Relaxed structures: Na2Li2SSe

In Na2Li2SSe, every Na atom was replaced by K, Rb or Cs. Each began in the structure of Na2Li2SSe, and the atoms and the lattice relaxed within its symmetry.

Na2Li2SSe (P4mm), relaxed in r2SCAN (VASP):
{"group": "P4mm", "cell": {"a": 4.096, "c": 6.633}, "sites": [["Li", "2c", 0, 0.5, 0.6629], ["Na", "1a", 0, 0, 0.9989], ["Na", "1b", 0.5, 0.5, 0.2987], ["S", "1b", 0.5, 0.5, 0.8721], ["Se", "1a", 0, 0, 0.4342]]}

Na2Li2SSe (P4mm), relaxed in WC (SIESTA):
{"group": "P4mm", "cell": {"a": 4.114, "c": 6.661}, "sites": [["Li", "2c", 0, 0.5, 0.6626], ["Na", "1a", 0, 0, 0.9993], ["Na", "1b", 0.5, 0.5, 0.2999], ["S", "1b", 0.5, 0.5, 0.8714], ["Se", "1a", 0, 0, 0.4338]]}

K2Li2SSe (P4mm), relaxed in WC (SIESTA):
{"group": "P4mm", "cell": {"a": 4.381, "c": 7.071}, "sites": [["K", "1a", 0, 0, 0.9899], ["K", "1b", 0.5, 0.5, 0.3108], ["Li", "2c", 0, 0.5, 0.6616], ["S", "1b", 0.5, 0.5, 0.8455], ["Se", "1a", 0, 0, 0.4602]]}

Rb2Li2SSe (P4mm), relaxed in PBEsol (GPAW):
{"group": "P4mm", "cell": {"a": 4.473, "c": 7.334}, "sites": [["Li", "2c", 0, 0.5, 0.6616], ["Rb", "1a", 0, 0, 0.99], ["Rb", "1b", 0.5, 0.5, 0.3098], ["S", "1b", 0.5, 0.5, 0.8337], ["Se", "1a", 0, 0, 0.4728]]}

Rb2Li2SSe (P4mm), relaxed in r2SCAN (VASP):
{"group": "P4mm", "cell": {"a": 4.503, "c": 7.39}, "sites": [["Li", "2c", 0, 0.5, 0.6613], ["Rb", "1a", 0, 0, 0.9912], ["Rb", "1b", 0.5, 0.5, 0.3086], ["S", "1b", 0.5, 0.5, 0.8315], ["Se", "1a", 0, 0, 0.4757]]}

Rb2Li2SSe (P4mm), relaxed in WC (SIESTA):
{"group": "P4mm", "cell": {"a": 4.488, "c": 7.328}, "sites": [["Li", "2c", 0, 0.5, 0.6613], ["Rb", "1a", 0, 0, 0.9888], ["Rb", "1b", 0.5, 0.5, 0.3118], ["S", "1b", 0.5, 0.5, 0.8341], ["Se", "1a", 0, 0, 0.4723]]}

Cs2Li2SSe (P4mm), relaxed in PBEsol (GPAW):
{"group": "P4mm", "cell": {"a": 4.534, "c": 7.777}, "sites": [["Cs", "1a", 0, 0, 0.9914], ["Cs", "1b", 0.5, 0.5, 0.3086], ["Li", "2c", 0, 0.5, 0.6612], ["S", "1b", 0.5, 0.5, 0.82], ["Se", "1a", 0, 0, 0.4872]]}

Cs2Li2SSe (P4mm), relaxed in r2SCAN (VASP):
{"group": "P4mm", "cell": {"a": 4.573, "c": 7.911}, "sites": [["Cs", "1a", 0, 0, 0.9919], ["Cs", "1b", 0.5, 0.5, 0.3083], ["Li", "2c", 0, 0.5, 0.6607], ["S", "1b", 0.5, 0.5, 0.8166], ["Se", "1a", 0, 0, 0.4915]]}

Cs2Li2SSe (P4mm), relaxed in WC (SIESTA):
{"group": "P4mm", "cell": {"a": 4.547, "c": 7.754}, "sites": [["Cs", "1a", 0, 0, 0.9892], ["Cs", "1b", 0.5, 0.5, 0.3109], ["Li", "2c", 0, 0.5, 0.661], ["S", "1b", 0.5, 0.5, 0.8211], ["Se", "1a", 0, 0, 0.4863]]}
